Relaxed structures: BeBrCl

In BeBrCl, every Cl atom was replaced by F or I. Each began in the structure of BeBrCl, and the atoms and the lattice relaxed within its symmetry.

BeBrF (Ima2), relaxed in PBE+D3(BJ) (VASP):
{"group": "Ima2", "cell": {"a": 4.804, "b": 5.927, "c": 9.077}, "sites": [["Be", "4a", 0, 0, 0.2643], ["Br", "4b", 0.25, 0.24, 0.1344], ["F", "4b", 0.25, 0.6051, 0.8513]]}

BeIBr (Ima2), relaxed in PBE+D3(BJ) (VASP):
{"group": "Ima2", "cell": {"a": 5.722, "b": 5.879, "c": 10.838}, "sites": [["Be", "4a", 0, 0, 0.2456], ["Br", "4b", 0.25, 0.1964, 0.1352], ["I", "4b", 0.25, 0.7387, 0.8692]]}
